Relaxed structures: V5Ge

Biaxial strain was applied to V5Ge in the (100) plane. Positive strain is tensile. The atoms and the rest of the lattice relaxed, so that the only stress is the imposed one.

V5Ge (Cmmm), relaxed in PBEsol (GPAW):
{"group": "Cmmm", "cell": {"a": 4.127, "b": 12.286, "c": 3.111}, "sites": [["Ge", "2c", 0, 0.5, 0.5], ["V", "2a", 0, 0, 0], ["V", "4i", 0, 0.3266, 0], ["V", "4j", 0, 0.1615, 0.5]]}

V5Ge (Cmmm), -0.75% biaxial strain in the (100) plane, relaxed in r2SCAN (VASP):
{"group": "Cmmm", "cell": {"a": 4.164, "b": 12.228, "c": 3.123}, "sites": [["Ge", "2c", 0, 0.5, 0.5], ["V", "2a", 0, 0, 0], ["V", "4i", 0, 0.327, 0], ["V", "4j", 0, 0.1611, 0.5]]}

V5Ge (Cmmm), -0.75% biaxial strain in the (100) plane, relaxed in PBEsol (GPAW):
{"group": "Cmmm", "cell": {"a": 4.158, "b": 12.193, "c": 3.087}, "sites": [["Ge", "2c", 0, 0.5, 0.5], ["V", "2a", 0, 0, 0], ["V", "4i", 0, 0.3263, 0], ["V", "4j", 0, 0.1618, 0.5]]}

V5Ge (Cmmm), +0.75% biaxial strain in the (100) plane, relaxed in r2SCAN (VASP):
{"group": "Cmmm", "cell": {"a": 4.1, "b": 12.413, "c": 3.17}, "sites": [["Ge", "2c", 0, 0.5, 0.5], ["V", "2a", 0, 0, 0], ["V", "4i", 0, 0.3279, 0], ["V", "4j", 0, 0.1606, 0.5]]}

V5Ge (Cmmm), +0.75% biaxial strain in the (100) plane, relaxed in PBEsol (GPAW):
{"group": "Cmmm", "cell": {"a": 4.093, "b": 12.377, "c": 3.134}, "sites": [["Ge", "2c", 0, 0.5, 0.5], ["V", "2a", 0, 0, 0], ["V", "4i", 0, 0.3271, 0], ["V", "4j", 0, 0.1613, 0.5]]}

V5Ge (Cmmm), +1.5% biaxial strain in the (100) plane, relaxed in r2SCAN (VASP):
{"group": "Cmmm", "cell": {"a": 4.061, "b": 12.505, "c": 3.193}, "sites": [["Ge", "2c", 0, 0.5, 0.5], ["V", "2a", 0, 0, 0], ["V", "4i", 0, 0.3286, 0], ["V", "4j", 0, 0.1602, 0.5]]}

V5Ge (Cmmm), +1.5% biaxial strain in the (100) plane, relaxed in PBEsol (GPAW):
{"group": "Cmmm", "cell": {"a": 4.055, "b": 12.469, "c": 3.157}, "sites": [["Ge", "2c", 0, 0.5, 0.5], ["V", "2a", 0, 0, 0], ["V", "4i", 0, 0.3277, 0], ["V", "4j", 0, 0.1609, 0.5]]}

V5Ge (Cmmm), +1.5% biaxial strain in the (100) plane, other dimensions held, relaxed in r2SCAN (VASP):
{"group": "Cmmm", "cell": {"a": 4.134, "b": 12.505, "c": 3.193}, "sites": [["Ge", "2c", 0, 0.5, 0.5], ["V", "2a", 0, 0, 0], ["V", "4i", 0, 0.3278, 0], ["V", "4j", 0, 0.1607, 0.5]]}

V5Ge (Cmmm), +1.5% biaxial strain in the (100) plane, other dimensions held, relaxed in PBEsol (GPAW):
{"group": "Cmmm", "cell": {"a": 4.127, "b": 12.469, "c": 3.157}, "sites": [["Ge", "2c", 0, 0.5, 0.5], ["V", "2a", 0, 0, 0], ["V", "4i", 0, 0.327, 0], ["V", "4j", 0, 0.1614, 0.5]]}
